Relaxed structures: BaZrO3

In BaZrO3, one Zr atom in 6 was replaced by Co, Re or Ir. All runs used one cell of 30 atoms, in which the atoms and the lattice relaxed.

Co substituting for Zr in BaZrO3 (I4/mcm), 1 in 6, spin-polarized, relaxed in r2SCAN:
{"group": "I4/m", "cell": {"a": 5.902, "c": 24.929}, "sites": [["Ba", "4d", 0, 0.5, 0.25], ["Ba", "8g", 0, 0.5, 0.0796], ["Co", "2a", 0, 0, 0], ["O", "4e", 0, 0, 0.0777], ["O", "4e", 0, 0, 0.249], ["O", "4e", 0, 0, 0.417], ["O", "8h", 0.244, 0.7526, 0], ["O", "16i", 0.2385, 0.2605, 0.1656], ["Zr", "2b", 0, 0, 0.5], ["Zr", "4e", 0, 0, 0.1648], ["Zr", "4e", 0, 0, 0.3337]]}

Co substituting for Zr in BaZrO3 (I4/mcm), 1 in 6, spin-polarized, relaxed in PBEsol (doubtful):
{"group": "I4/m", "cell": {"a": 5.82, "c": 24.745}, "sites": [["Ba", "4d", 0, 0.5, 0.25], ["Ba", "8g", 0, 0.5, 0.0789], ["Co", "2a", 0, 0, 0], ["O", "4e", 0, 0, 0.0762], ["O", "4e", 0, 0, 0.2483], ["O", "4e", 0, 0, 0.4174], ["O", "8h", 0.2372, 0.7569, 0], ["O", "16i", 0.221, 0.2783, 0.1652], ["Zr", "2b", 0, 0, 0.5], ["Zr", "4e", 0, 0, 0.1632], ["Zr", "4e", 0, 0, 0.3333]]}

Re substituting for Zr in BaZrO3 (I4/mcm), 1 in 6, spin-polarized, relaxed in r2SCAN:
{"group": "I4/mmm", "cell": {"a": 5.91, "c": 25.073}, "sites": [["Ba", "4d", 0, 0.5, 0.25], ["Ba", "8g", 0, 0.5, 0.0818], ["O", "4e", 0, 0, 0.0808], ["O", "4e", 0, 0, 0.2493], ["O", "4e", 0, 0, 0.4172], ["O", "8h", 0.2454, 0.2454, 0], ["O", "16m", 0.25, 0.25, 0.166], ["Re", "2a", 0, 0, 0], ["Zr", "2b", 0, 0, 0.5], ["Zr", "4e", 0, 0, 0.1653], ["Zr", "4e", 0, 0, 0.3333]]}

Re substituting for Zr in BaZrO3 (I4/mcm), 1 in 6, spin-polarized, relaxed in PBEsol:
{"group": "I4/m", "cell": {"a": 5.872, "c": 24.912}, "sites": [["Ba", "4d", 0, 0.5, 0.25], ["Ba", "8g", 0, 0.5, 0.0819], ["O", "4e", 0, 0, 0.0805], ["O", "4e", 0, 0, 0.2492], ["O", "4e", 0, 0, 0.4171], ["O", "8h", 0.2444, 0.7555, 0], ["O", "16i", 0.2498, 0.2501, 0.1659], ["Re", "2a", 0, 0, 0], ["Zr", "2b", 0, 0, 0.5], ["Zr", "4e", 0, 0, 0.1651], ["Zr", "4e", 0, 0, 0.3332]]}

Ir substituting for Zr in BaZrO3 (I4/mcm), 1 in 6, spin-polarized, relaxed in r2SCAN:
{"group": "I4/m", "cell": {"a": 5.887, "c": 25.113}, "sites": [["Ba", "4d", 0, 0.5, 0.25], ["Ba", "8g", 0, 0.5, 0.0819], ["Ir", "2a", 0, 0, 0], ["O", "4e", 0, 0, 0.0814], ["O", "4e", 0, 0, 0.2492], ["O", "4e", 0, 0, 0.4173], ["O", "8h", 0.2424, 0.7539, 0], ["O", "16i", 0.2333, 0.7336, 0.334], ["Zr", "2b", 0, 0, 0.5], ["Zr", "4e", 0, 0, 0.1648], ["Zr", "4e", 0, 0, 0.333]]}

Ir substituting for Zr in BaZrO3 (I4/mcm), 1 in 6, spin-polarized, relaxed in PBEsol:
{"group": "I4/m", "cell": {"a": 5.845, "c": 24.955}, "sites": [["Ba", "4d", 0, 0.5, 0.25], ["Ba", "8g", 0, 0.5, 0.0811], ["Ir", "2a", 0, 0, 0], ["O", "4e", 0, 0, 0.0805], ["O", "4e", 0, 0, 0.249], ["O", "4e", 0, 0, 0.417], ["O", "8h", 0.2418, 0.7519, 0], ["O", "16i", 0.2215, 0.7216, 0.3342], ["Zr", "2b", 0, 0, 0.5], ["Zr", "4e", 0, 0, 0.1648], ["Zr", "4e", 0, 0, 0.3333]]}
